Computed properties of CsIBr6 (R-3)

CsIBr6 was modelled from CsIF6 (R-3) by replacing F by Br.

We optimised the atoms and lattice with plane-wave HSE06 in VASP, keeping the symmetry. For comparison we relaxed it with r2SCAN (VASP) and the machine-learned potential PET-MAD-S 1.6.

Computing times, on virtual CPUs of a shared Intel Xeon server
Method | k-points | One run
HSE06 (VASP) | 2×2×2 | not given
r2SCAN (VASP) | 4×4×4 | not given
rSCAN (GPAW) | 4×4×4 | 6.2 min on 2 CPUs
MS1 (VASP) | 4×4×4 | not given
DD-r2SCANH (VASP) | 3×3×3 | not given
HSE06+BSE (VASP) | 4×4×4 | not given
PET-MAD-S 1.6 | n/a | under 1 s on 1 CPU
One run is the wall time to compute the 8-atom cell from scratch, at fixed geometry with those k-points, plus any analysis of its bands, orbitals and charges, which differs between methods. One run of DD-r2SCANH (VASP) leaves out the run for its permittivity. Semilocal runs correct the energies, forces and stresses of HSE06 (VASP) for a coarse k-mesh, and a single run's time leaves them out. The time of a method with +BSE in its name includes its semilocal bands and screening, but not the run whose gap it borrows.

A machine-learned potential finds that this structure, once disturbed, distorts and gains at least 18 meV per atom. Spin-orbit coupling is left out of the properties listed below, though the crystal holds I. The formation energy's elemental references include the Br2 molecule and the I2 molecule. Optical values are for the mean permittivity over polarisations, from direct transitions, broadened by 0.1 eV or more, and lack excitons, local fields and phonons. They have a k-mesh of their own (8×8×8), which can leave them a few per cent off. For HSE06 they come from its own bands, often on a coarser mesh. The onset of absorption is not the band gap. In tests on known crystals, it was typically 23% too low in PBEsol and 8% too low in r2SCAN, but 9% too high with the hybrid HSE06. The HSE06 k-mesh is coarse, which can put its gap about 0.1 eV off.

The crystal is trigonal (R-3). Its primitive cell in extended XYZ format, in Å:
8
Lattice="5.4312 3.1357 3.1287 -5.4312 3.1357 3.1287 0 -6.2714 3.1287" pbc="T T T"
Br -0.589 2.068 6.25
Br 0.589 -2.068 3.136
Br -1.496 -1.544 6.25
Br 1.496 1.544 3.136
Br 2.085 -0.524 6.25
Br -2.085 0.524 3.136
I 0 0 4.693
Cs 0 0 0

Property | HSE06 | r2SCAN | PET-MAD-S 1.6
Band gap (eV) | 2.62 | 1.90 | n/a
Formation energy (eV/atom) | −0.503 | −0.681 | −0.674
Volume per atom (Å³) | 39.96 | 36.83 | 36.93
Onset of strong absorption (10 per μm), in eV | 2.67 | 2.05 | n/a

In HSE06 the conduction edge is mainly I p and Br p. LDA in the program Quantum ESPRESSO disagrees on the volume per atom, giving 31.40 Å³. Local-orbital PBEsol in the program SIESTA disagrees on the volume per atom, giving 33.34 Å³. Excitons were added by the Bethe-Salpeter equation (HSE06+BSE, in VASP), on r2SCAN bands moved rigidly to the gap of HSE06. In tests, such excitons' binding energies lay 10 to 90% above those of published calculations. The ions are held still. In a polar crystal their screening weakens the real binding, at times severalfold if it is well under 1 eV. HSE06's gap is often 1 to 3 eV too narrow in a wide-gap crystal, and about 1 eV in a thin film, which puts the excitons too low by as much, and an index up to 15% too high. In HSE06+BSE, the lowest direct exciton's binding energy is 1.38 eV and the lowest bright exciton's energy is 1.93 eV. The binding energy counts from the smallest direct gap, and that exciton is dark or weak.

At 0 K, PET-MAD-S 1.6 finds no imaginary vibration in a supercell of 64 atoms.